Relaxed structures: Ge4Si3

The amount of As in Ge4Si3 was varied, by putting it in place of one Si atom (site 2 of 6) in cells of 28 and 14 atoms. In each cell the atoms and the lattice relaxed.

As substituting for Si (site 2 of 6) in Ge4Si3 (Imm2), 8.33% As, relaxed in r2SCAN:
28
Lattice="3.9554 3.9441 0 3.949 -3.9378 0 -1.9777 -1.9721 -19.4991" pbc="T T T"
Ge 1.979 -1.969 -19.478
Ge 5.922 -1.966 -19.478
Si 1.973 -3.939 -18.094
Si 1.976 0.002 -18.095
Ge 0.001 -0.002 -16.725
Ge 3.952 0.005 -16.725
Ge -0.002 -1.97 -15.284
Ge 3.951 -1.967 -15.288
Ge 1.975 -1.97 -13.852
Ge 5.926 -1.964 -13.852
Si 1.973 -3.939 -12.469
Si 1.976 0.002 -12.473
Si 3.948 -3.938 -11.148
Si 3.953 0.003 -11.148
Si -0.002 -1.97 -9.832
Si 3.951 -1.967 -9.832
Ge 1.974 -2.029 -8.472
Ge 5.927 -1.905 -8.472
As 1.976 0.002 -7.015
Si 5.928 0.005 -7.029
Ge 3.868 -3.939 -5.599
Ge 4.033 0.004 -5.599
Ge 3.951 -1.967 -4.174
Ge 3.954 1.974 -4.172
Ge 1.975 -1.961 -2.734
Ge 1.977 1.964 -2.734
Si 5.928 0.005 -1.368
Si 1.976 0.002 -1.346

As substituting for Si (site 2 of 6) in Ge4Si3 (Imm2), 8.33% As, relaxed in PBEsol:
28
Lattice="3.9489 3.9443 0 3.9423 -3.9377 0 -1.9744 -1.9721 -19.4664" pbc="T T T"
Ge 1.975 -1.969 -19.442
Ge 5.913 -1.965 -19.442
Si 1.97 -3.939 -18.063
Si 1.973 0.002 -18.065
Ge 0.001 -0.002 -16.696
Ge 3.945 0.005 -16.696
Ge -0.002 -1.971 -15.257
Ge 3.944 -1.967 -15.261
Ge 1.972 -1.971 -13.825
Ge 5.916 -1.964 -13.825
Si 1.973 0.002 -12.451
Si 1.97 -3.939 -12.445
Si 0 0 -11.132
Si 3.946 0.003 -11.132
Si -0.002 -1.971 -9.824
Si 3.944 -1.967 -9.824
Ge 1.971 -2.033 -8.464
Ge 5.917 -1.902 -8.464
As 1.973 0.002 -7.016
Si 5.918 0.005 -7.021
Ge 3.871 -3.939 -5.588
Ge 4.017 0.004 -5.588
Ge 3.944 -1.967 -4.164
Ge 3.947 1.974 -4.162
Ge 1.972 -1.964 -2.723
Ge 1.974 1.968 -2.723
Si 5.918 0.005 -1.36
Si 1.973 0.002 -1.343

As substituting for Si (site 2 of 6) in Ge4Si3 (Imm2), 16.7% As, relaxed in r2SCAN:
14
Lattice="0 -3.9828 0 -3.9828 0 0 1.9914 -1.9914 -19.3452" pbc="T T T"
Ge -1.991 -1.991 -19.317
Si -1.991 -3.983 -17.95
Ge 0 -3.983 -16.593
Ge 0 -1.991 -15.168
Ge -1.991 -1.991 -13.743
Si -1.991 -3.983 -12.38
Si 0 -3.983 -11.071
Si 0 -1.991 -9.775
Ge -1.991 -1.991 -8.433
As -1.991 -3.983 -6.976
Ge 0 -3.983 -5.531
Ge 0 -1.991 -4.124
Ge -1.991 -1.991 -2.693
Si -1.991 -3.983 -1.336

As substituting for Si (site 2 of 6) in Ge4Si3 (Imm2), 16.7% As, relaxed in PBEsol:
14
Lattice="0 -3.9819 0 -3.9807 0 0 1.9904 -1.9909 -19.3024" pbc="T T T"
Ge -1.99 -1.991 -19.27
Si -1.99 -3.982 -17.908
Ge 0 -3.982 -16.554
Ge 0 -1.991 -15.131
Ge -1.99 -1.991 -13.707
Si -1.99 -3.982 -12.348
Si 0 -3.982 -11.05
Si 0 -1.991 -9.764
Ge -1.99 -1.991 -8.427
As -1.99 -3.982 -6.969
Ge 0 -3.982 -5.517
Ge 0 -1.991 -4.112
Ge -1.99 -1.991 -2.682
Si -1.99 -3.982 -1.329
